Relaxed structures: Mg5In

A uniaxial stress strained Mg5In along [0001]. Positive strain is tensile. The atoms and the rest of the lattice relaxed, so that the only stress is the imposed one.

Mg5In (P-62m), relaxed in PBE (VASP):
{"group": "P-62m", "cell": {"a": 5.556, "c": 5.153}, "sites": [["In", "1b", 0, 0, 0.5], ["Mg", "2d", "1/3", "2/3", 0.5], ["Mg", "3f", 0, 0.6663, 0]]}

Mg5In (P-62m), -1.5% uniaxial strain along [0001], relaxed in PBE (VASP):
{"group": "P-62m", "cell": {"a": 5.582, "c": 5.076}, "sites": [["In", "1b", 0, 0, 0.5], ["Mg", "2d", "1/3", "2/3", 0.5], ["Mg", "3f", 0, 0.6665, 0]]}

Mg5In (P-62m), -0.75% uniaxial strain along [0001], relaxed in PBE (VASP):
{"group": "P-62m", "cell": {"a": 5.57, "c": 5.114}, "sites": [["In", "1b", 0, 0, 0.5], ["Mg", "2d", "1/3", "2/3", 0.5], ["Mg", "3f", 0, 0.6664, 0]]}

Mg5In (P-62m), +0.75% uniaxial strain along [0001], relaxed in PBE (VASP):
{"group": "P-62m", "cell": {"a": 5.543, "c": 5.192}, "sites": [["In", "1b", 0, 0, 0.5], ["Mg", "2d", "1/3", "2/3", 0.5], ["Mg", "3f", 0, 0.6662, 0]]}

Mg5In (P-62m), +1.5% uniaxial strain along [0001], relaxed in PBE (VASP):
{"group": "P-62m", "cell": {"a": 5.53, "c": 5.23}, "sites": [["In", "1b", 0, 0, 0.5], ["Mg", "2d", "1/3", "2/3", 0.5], ["Mg", "3f", 0, 0.6662, 0]]}

Mg5In (P-62m), +1.5% uniaxial strain along [0001], other dimensions held, relaxed in PBE (VASP):
{"group": "P-62m", "cell": {"a": 5.556, "c": 5.23}, "sites": [["In", "1b", 0, 0, 0.5], ["Mg", "2d", "1/3", "2/3", 0.5], ["Mg", "3f", 0, 0.6663, 0]]}
